Relaxed structures: U2N3

Films of U2N3 with (0001) faces were cut to different thicknesses. Each has the bulk's composition, and bare surfaces. The in-plane lattice was held at the bulk's, and all atoms relaxed.

The (0001) surface of U2N3 (P-3m1), 5.7 Å film, spin-polarized, relaxed in PBEsol:
5
Lattice="3.6592 0 0 -1.8296 3.169 0 0 0 17.0581" pbc="T T F"
N 0 2.113 6.523
U 1.83 1.056 7.195
N 0 0 8.529
U 0 2.113 9.864
N 1.83 1.056 10.535

The (0001) surface of U2N3 (P-3m1), 5.7 Å film, spin-polarized, relaxed in rVV10:
5
Lattice="3.7275 0 0 -1.8638 3.2282 0 0 0 17.0581" pbc="T T F"
N 0 2.152 6.453
U 1.864 1.076 7.132
N 0 0 8.529
U 0 2.152 9.926
N 1.864 1.076 10.605

The (0001) surface of U2N3 (P-3m1), 5.7 Å film, spin-polarized, relaxed in r2SCAN:
5
Lattice="3.7132 0 0 -1.8566 3.2157 0 0 0 17.0581" pbc="T T F"
N 0 2.144 6.525
U 1.857 1.072 7.171
N 0 0 8.529
U 0 2.144 9.887
N 1.857 1.072 10.533

The (0001) surface of U2N3 (P-3m1), 11.3 Å film, spin-polarized, relaxed in rVV10:
10
Lattice="3.7275 0 0 -1.8638 3.2282 0 0 0 22.7262" pbc="T T F"
N 0 2.152 6.359
U 1.864 1.076 7.038
N 0 0 8.414
U 0 2.152 9.856
N 1.864 1.076 10.518
N 0 2.152 12.209
U 1.864 1.076 12.87
N 0 0 14.312
U 0 2.152 15.688
N 1.864 1.076 16.367

The (0001) surface of U2N3 (P-3m1), 11.3 Å film, spin-polarized, relaxed in r2SCAN:
10
Lattice="3.7132 0 0 -1.8566 3.2157 0 0 0 22.7262" pbc="T T F"
N 0 2.144 6.493
U 1.857 1.072 7.137
N 0 0 8.502
U 0 2.144 9.878
N 1.857 1.072 10.52
N 0 2.144 12.206
U 1.857 1.072 12.848
N 0 0 14.224
U 0 2.144 15.59
N 1.857 1.072 16.234

The (0001) surface of U2N3 (P-3m1), 17.0 Å film, spin-polarized, relaxed in PBEsol:
15
Lattice="3.6592 0 0 -1.8296 3.169 0 0 0 28.3942" pbc="T T F"
N 0 2.113 6.518
U 1.83 1.056 7.192
N 0 0 8.497
U 0 2.113 9.894
N 1.83 1.056 10.554
N 0 2.113 12.165
U 1.83 1.056 12.833
N 0 0 14.197
U 0 2.113 15.561
N 1.83 1.056 16.229
N 0 2.113 17.84
U 1.83 1.056 18.5
N 0 0 19.897
U 0 2.113 21.202
N 1.83 1.056 21.876

The (0001) surface of U2N3 (P-3m1), 17.0 Å film, spin-polarized, relaxed in rVV10:
15
Lattice="3.7275 0 0 -1.8638 3.2282 0 0 0 28.3942" pbc="T T F"
N 0 2.152 6.266
U 1.864 1.076 6.946
N 0 0 8.319
U 0 2.152 9.764
N 1.864 1.076 10.422
N 0 2.152 12.113
U 1.864 1.076 12.778
N 0 0 14.197
U 0 2.152 15.616
N 1.864 1.076 16.281
N 0 2.152 17.972
U 1.864 1.076 18.631
N 0 0 20.075
U 0 2.152 21.449
N 1.864 1.076 22.129

The (0001) surface of U2N3 (P-3m1), 17.0 Å film, spin-polarized, relaxed in r2SCAN:
15
Lattice="3.7132 0 0 -1.8566 3.2157 0 0 0 28.3942" pbc="T T F"
N 0 2.144 6.453
U 1.857 1.072 7.098
N 0 0 8.461
U 0 2.144 9.84
N 1.857 1.072 10.476
N 0 2.144 12.169
U 1.857 1.072 12.81
N 0 0 14.197
U 0 2.144 15.584
N 1.857 1.072 16.225
N 0 2.144 17.918
U 1.857 1.072 18.555
N 0 0 19.933
U 0 2.144 21.296
N 1.857 1.072 21.941
